Relaxed structures: Mg5Ag4Cu

Films of Mg5Ag4Cu were cut with (110) or (101) faces. Each has the bulk's composition, and bare surfaces. Indices refer to the conventional cell of the ordered crystal (P4/mmm). On the cubic axes of the simpler crystal in which Cu and Ag aren't told apart, (110) is of the type {110} and (101) is of the type {510}. The in-plane lattice was held at the bulk's, and all atoms relaxed.

Mg5Ag4Cu (P4/mmm), relaxed in PBEsol:
{"group": "P4/mmm", "cell": {"a": 3.221, "c": 16.541}, "sites": [["Ag", "2h", 0.5, 0.5, 0.1021], ["Ag", "2h", 0.5, 0.5, 0.3066], ["Cu", "1d", 0.5, 0.5, 0.5], ["Mg", "1a", 0, 0, 0], ["Mg", "2g", 0, 0, 0.2038], ["Mg", "2g", 0, 0, 0.4086]]}

The (110) surface of Mg5Ag4Cu (P4/mmm), 9.1 Å film, relaxed in r2SCAN:
40
Lattice="16.593 0 0 0 4.5865 0 0 0 19.8059" pbc="T T F"
Mg 0 2.293 6.394
Mg 3.404 2.293 6.381
Mg 6.767 2.293 6.371
Mg 9.826 2.293 6.371
Mg 13.189 2.293 6.381
Ag 1.704 0 6.586
Ag 5.126 0 6.594
Ag 11.467 0 6.594
Ag 14.889 0 6.586
Cu 8.297 0 6.722
Cu 8.297 2.293 8.557
Ag 1.711 2.293 8.728
Ag 5.1 2.293 8.704
Ag 11.493 2.293 8.704
Ag 14.882 2.293 8.728
Mg 0 0 8.78
Mg 3.409 0 8.781
Mg 6.799 0 8.848
Mg 9.795 0 8.848
Mg 13.184 0 8.781
Mg 0 2.293 11.026
Mg 3.409 2.293 11.025
Mg 6.799 2.293 10.958
Mg 9.795 2.293 10.958
Mg 13.184 2.293 11.025
Ag 1.711 0 11.078
Ag 5.1 0 11.102
Ag 11.493 0 11.102
Ag 14.882 0 11.078
Cu 8.297 0 11.248
Cu 8.297 2.293 13.084
Ag 1.704 2.293 13.22
Ag 5.126 2.293 13.212
Ag 11.467 2.293 13.212
Ag 14.889 2.293 13.22
Mg 0 0 13.412
Mg 3.404 0 13.425
Mg 6.767 0 13.435
Mg 9.826 0 13.435
Mg 13.189 0 13.425

The (110) surface of Mg5Ag4Cu (P4/mmm), 9.1 Å film, relaxed in PBEsol:
40
Lattice="16.5484 0 0 0 4.5537 0 0 0 19.8059" pbc="T T F"
Mg 0 2.277 6.393
Mg 3.393 2.277 6.382
Mg 6.74 2.277 6.351
Mg 9.808 2.277 6.351
Mg 13.155 2.277 6.382
Ag 1.698 0 6.623
Ag 5.106 0 6.627
Ag 11.442 0 6.627
Ag 14.85 0 6.623
Cu 8.274 0 6.749
Cu 8.274 2.277 8.515
Ag 1.706 2.277 8.714
Ag 5.091 2.277 8.691
Ag 11.458 2.277 8.691
Ag 14.843 2.277 8.714
Mg 0 0 8.803
Mg 3.401 0 8.803
Mg 13.147 0 8.803
Mg 6.779 0 8.867
Mg 9.769 0 8.867
Mg 6.779 2.277 10.939
Mg 9.769 2.277 10.939
Mg 0 2.277 11.003
Mg 3.401 2.277 11.003
Mg 13.147 2.277 11.003
Ag 1.706 0 11.092
Ag 5.091 0 11.115
Ag 11.458 0 11.115
Ag 14.843 0 11.092
Cu 8.274 0 11.291
Cu 8.274 2.277 13.057
Ag 1.698 2.277 13.182
Ag 5.106 2.277 13.179
Ag 11.442 2.277 13.179
Ag 14.85 2.277 13.182
Mg 0 0 13.413
Mg 3.393 0 13.424
Mg 13.155 0 13.424
Mg 6.74 0 13.455
Mg 9.808 0 13.455

The (101) surface of Mg5Ag4Cu (P4/mmm), 12.6 Å film, relaxed in r2SCAN:
40
Lattice="16.9069 0 0 0 3.2431 0 0 0 25.0273" pbc="T T F"
Ag 1.737 1.622 6.541
Mg 9.384 0 6.608
Mg 12.97 0 7.085
Ag 4.914 1.622 7.149
Mg 16.442 0 7.488
Cu 7.753 1.622 7.944
Ag 10.993 1.622 8.233
Mg 2.917 0 8.398
Ag 14.497 1.622 8.787
Mg 6.031 0 9.124
Ag 0.8 1.622 9.53
Mg 9.098 0 9.688
Mg 12.464 0 10.182
Ag 4.065 1.622 10.428
Mg 15.729 0 10.813
Cu 7.257 1.622 10.899
Mg 2.023 0 11.541
Ag 10.514 1.622 11.569
Ag 13.802 1.622 12.162
Mg 5.45 0 12.267
Mg 8.439 0 12.76
Ag 0.087 1.622 12.866
Mg 11.867 0 13.486
Ag 3.375 1.622 13.458
Cu 6.632 1.622 14.128
Mg 15.067 0 14.214
Ag 9.824 1.622 14.599
Mg 1.425 0 14.846
Mg 4.791 0 15.34
Ag 13.089 1.622 15.497
Mg 7.858 0 15.903
Ag 16.299 1.622 16.24
Mg 10.972 0 16.629
Ag 2.896 1.622 16.794
Cu 6.137 1.622 17.083
Mg 14.354 0 17.539
Mg 0.92 0 17.943
Ag 8.975 1.622 17.878
Mg 4.505 0 18.419
Ag 12.152 1.622 18.487

The (101) surface of Mg5Ag4Cu (P4/mmm), 12.6 Å film, relaxed in PBEsol:
40
Lattice="16.8587 0 0 0 3.2199 0 0 0 25.0273" pbc="T T F"
Mg 9.357 0 6.636
Ag 1.733 1.61 6.598
Mg 12.931 0 7.114
Ag 4.881 1.61 7.184
Mg 16.397 0 7.506
Cu 7.695 1.61 7.954
Ag 10.96 1.61 8.276
Mg 2.909 0 8.438
Ag 14.462 1.61 8.825
Mg 5.987 0 9.144
Ag 0.793 1.61 9.543
Mg 9.058 0 9.696
Mg 12.43 0 10.197
Ag 4.042 1.61 10.464
Mg 15.694 0 10.831
Cu 7.222 1.61 10.905
Mg 2.005 0 11.56
Ag 10.482 1.61 11.565
Ag 13.77 1.61 12.152
Mg 5.432 0 12.281
Mg 8.418 0 12.747
Ag 0.08 1.61 12.876
Mg 11.845 0 13.468
Ag 3.367 1.61 13.462
Cu 6.628 1.61 14.123
Mg 15.014 0 14.197
Ag 9.808 1.61 14.563
Mg 1.419 0 14.831
Mg 4.791 0 15.332
Ag 13.056 1.61 15.485
Mg 7.863 0 15.883
Ag 16.246 1.61 16.202
Mg 10.941 0 16.589
Ag 2.89 1.61 16.752
Cu 6.155 1.61 17.073
Mg 14.311 0 17.521
Ag 8.968 1.61 17.843
Mg 0.919 0 17.913
Mg 4.492 0 18.392
Ag 12.117 1.61 18.43
